Computed properties of CuFeSe2 (P4/nmm)

The starting structure is that of FeSe (P4/nmm), with 1/2 of the Fe replaced by Cu in one ordered arrangement.

Method
rev-vdW-DF2: plane-wave DFT (VASP), gave the structure

Computing times, on virtual CPUs of a shared Intel Xeon server
Method | k-points | One run
rev-vdW-DF2 (VASP) | 10×10×3 | 1.8 min on 6 CPUs
r2SCAN (VASP) | 10×10×3 | 10 min on 2 CPUs
One run is the wall time to compute the 8-atom cell from scratch, at fixed geometry with those k-points, plus any analysis of its bands, orbitals and charges, which differs between methods.

The properties listed below are for a state with no moment on Fe. The density of states is a broadened average over interpolated bands, and can be 20% or more from the value at the Fermi level itself.

Structure
The crystal is tetragonal (P4/nmm). Its primitive cell in extended XYZ format, in Å:
8
Lattice="3.6437 0 0 0 3.6437 0 0 0 11.2294" pbc="T T T"
Fe 1.822 1.822 5.615
Fe 0 0 5.615
Cu 1.822 1.822 0
Cu 0 0 0
Se 1.822 0 1.623
Se 0 1.822 4.199
Se 1.822 0 7.031
Se 0 1.822 9.607

Properties
Method | Formation energy (eV/atom) | Density of states within 0.4 eV of E_F (states/eV per atom)
rev-vdW-DF2 | −0.176 | 0.84